Computed properties of Y2Ag2MgGa2 (P-1)

This crystal was built from Y2Ag2Al3 (C2/m) by replacing Al by Ga, then replacing 33.3% of the Ga by Mg in an ordered pattern, then rearranging the Mg and Ga atoms into a pattern of space group P-1.

How was it computed?
r2SCAN: meta-GGA DFT (our DFT code), gave the structure
HSE06: hybrid DFT (our DFT code), at the r2SCAN geometry
PBEsol: plane-wave DFT (our DFT code), relaxed for itself

Computing times, on virtual CPUs of a shared AMD EPYC server
Method | k-points | One run
r2SCAN (our DFT code) | 6×5×4 | 1.8 min on 2 CPUs
r2SCAN (VASP) | 6×5×4 | not given
PBEsol (our DFT code) | 6×5×4 | 1.9 min on 1 CPU
r2SCAN+D3(BJ)-ATM (our DFT code) | 6×5×4 | 62 s on 2 CPUs
HSE06 (our DFT code) | 6×5×4 | 2.3 min on 8 CPUs
HSE03+SOC (our DFT code) | 6×5×4 | 6.4 min on 16 CPUs
One run is the wall time to compute the 14-atom cell from scratch, at fixed geometry with those k-points, plus any analysis of its bands, orbitals and charges, which differs between methods.

HSE06 tends to make a metal's bands too wide and its moments too large, so a GGA is often nearer to measurement. The density of states is a broadened average over interpolated bands, and can be 20% or more from the value at the Fermi level itself.

What does the calculation predict?
Method | Formation energy (eV/atom) | Volume per atom (Å³) | Density of states within 0.4 eV of E_F (states/eV per atom)
r2SCAN | −0.399 | 20.92 | 0.51
HSE06 | n/a | n/a | 0.44
PBEsol | −0.404 | 20.35 | 0.55

It has no band gap in r2SCAN. It has none in HSE06 or HSE03+SOC either.

What is known of its stability?
At 0 K, the machine-learned potential PET-OMat-S finds no imaginary vibration in a supercell of 28 atoms. In r2SCAN another ordering, of space group P-1, lies 35 meV/atom lower.

Where are the atoms?
data_Y2Ag2MgGa2
_symmetry_space_group_name_H-M 'P-1'
_symmetry_Int_Tables_number 2
_cell_length_a 5.69
_cell_length_b 7.099
_cell_length_c 8.221
_cell_angle_alpha 113.39
_cell_angle_beta 96.74
_cell_angle_gamma 100.61
loop_
_atom_site_label
_atom_site_fract_x
_atom_site_fract_y
_atom_site_fract_z
Ga1 0 0 0
Ga2 0.5 0.5 0.5
Mg1 0.0378 0.2831 0.85
Ga3 0.4302 0.2487 0.6798
Y1 0.5727 0.2753 0.0635
Y2 0.0921 0.7953 0.5682
Ag1 0.1464 0.4277 0.2221
Ag2 0.3569 0.063 0.3058